Crystal record: Zn4SSeTe2 (Cm)

The starting structure is that of ZnTe (F-43m), with 1/4 of the Te replaced by S and 1/4 of the Te replaced by Se in one ordered arrangement.

The geometry is from PBE (our DFT code, 420 eV cutoff) under symmetry constraints. Single-point runs followed with the hybrid HSE06@PBE (GPAW). Values from the machine-learned potential SevenNet-l3i5 follow a separate relaxation.

Computing times, on virtual CPUs of a shared Intel Xeon (Granite Rapids) server
Method | k-points | One run
PBE (our DFT code) | 7×7×4 | 1.8 min on 2 CPUs
r2SCAN (our DFT code) | 7×7×4 | 3.3 min on 1 CPU
HSE06@PBE (GPAW) | 4×4×2 | not given
SevenNet-l3i5 | n/a | under 1 s on 1 CPU
One run is the wall time to compute the 8-atom cell from scratch, at fixed geometry with those k-points, plus any analysis of its bands, orbitals and charges, which differs between methods.

Spin-orbit coupling is left out of the properties listed below, though the crystal holds Te. The formation energy's elemental references include the S8 molecule.

The crystal is monoclinic (Cm). Its primitive cell in POSCAR format:
Zn4SSeTe2
1.0
6.8905 -2.0841 -0.0137
6.8905 2.0841 -0.0137
-1.2669 0 7.0894
S Zn Se Te
1 4 1 2
Direct
0.4339 0.4339 0.8042
0.1354 0.1354 0.3928
0.8738 0.8738 0.6464
0.6092 0.6092 0.8589
0.3816 0.3816 0.1003
0.6902 0.6902 0.5737
0.1856 0.1856 0.0555
0.9403 0.9403 0.3181

At 0 K, PBE finds no imaginary vibration at the zone centre.

Property | Method and value
Band gap (eV) | PBE gives 0.93, HSE06@PBE gives 1.77
Formation energy (eV/atom) | PBE gives −0.582, SevenNet-l3i5 gives −0.589
Volume per atom (Å³) | PBE gives 25.44, SevenNet-l3i5 gives 25.55
Bulk modulus (GPa) | PBE gives 51, SevenNet-l3i5 gives 53
Harmonic-mean electron mass (m_e) | PBE gives 0.098
Harmonic-mean hole mass (m_e) | PBE gives 0.21

In PBE the gap is direct; the valence edge is mainly Te p; the conduction edge is mainly Zn s. The force field Stillinger-Weber disagrees on the bulk modulus, giving 82 GPa.